Relaxed structures: InBPSb

Biaxial strain was applied to InBPSb in the (0001) plane. Positive strain is tensile. Indices refer to the conventional cell of the ordered crystal (R3m). The atoms and the rest of the lattice relaxed, so that the only stress is the imposed one.

InBPSb (R3m), relaxed in PBE+rVV10L (VASP):
{"group": "R3m", "cell": {"a": 3.935, "c": 19.753}, "sites": [["B", "3a", 0, 0, 0.509], ["In", "3a", 0, 0, 0.9948], ["P", "3a", 0, 0, 0.6081], ["Sb", "3a", 0, 0, 0.1381]]}

InBPSb (R3m), relaxed in optB88-vdW (SIESTA):
{"group": "R3m", "cell": {"a": 3.992, "c": 19.925}, "sites": [["B", "3a", 0, 0, 0.491], ["In", "3a", 0, 0, 0.0054], ["P", "3a", 0, 0, 0.3914], ["Sb", "3a", 0, 0, 0.8622]]}

InBPSb (R3m), -1.5% biaxial strain in the (0001) plane, relaxed in PBE+rVV10L (VASP):
{"group": "R3m", "cell": {"a": 3.875, "c": 19.869}, "sites": [["B", "3a", 0, 0, 0.509], ["In", "3a", 0, 0, 0.9957], ["P", "3a", 0, 0, 0.6074], ["Sb", "3a", 0, 0, 0.1379]]}

InBPSb (R3m), -1.5% biaxial strain in the (0001) plane, relaxed in optB88-vdW (SIESTA):
{"group": "R3m", "cell": {"a": 3.932, "c": 20.033}, "sites": [["B", "3a", 0, 0, 0.509], ["In", "3a", 0, 0, 0.9954], ["P", "3a", 0, 0, 0.608], ["Sb", "3a", 0, 0, 0.1376]]}

InBPSb (R3m), +1.5% biaxial strain in the (0001) plane, relaxed in optB88-vdW (SIESTA):
{"group": "R3m", "cell": {"a": 4.052, "c": 19.819}, "sites": [["B", "3a", 0, 0, 0.509], ["In", "3a", 0, 0, 0.9939], ["P", "3a", 0, 0, 0.6092], ["Sb", "3a", 0, 0, 0.1379]]}

InBPSb (R3m), +3% biaxial strain in the (0001) plane, relaxed in optB88-vdW (SIESTA):
{"group": "R3m", "cell": {"a": 4.112, "c": 19.719}, "sites": [["B", "3a", 0, 0, 0.491], ["In", "3a", 0, 0, 0.0069], ["P", "3a", 0, 0, 0.3902], ["Sb", "3a", 0, 0, 0.8619]]}

InBPSb (R3m), +3% biaxial strain in the (0001) plane, other dimensions held, relaxed in optB88-vdW (SIESTA):
{"group": "R3m", "cell": {"a": 4.112, "c": 19.925}, "sites": [["B", "3a", 0, 0, 0.4907], ["In", "3a", 0, 0, 0.0068], ["P", "3a", 0, 0, 0.3906], ["Sb", "3a", 0, 0, 0.862]]}
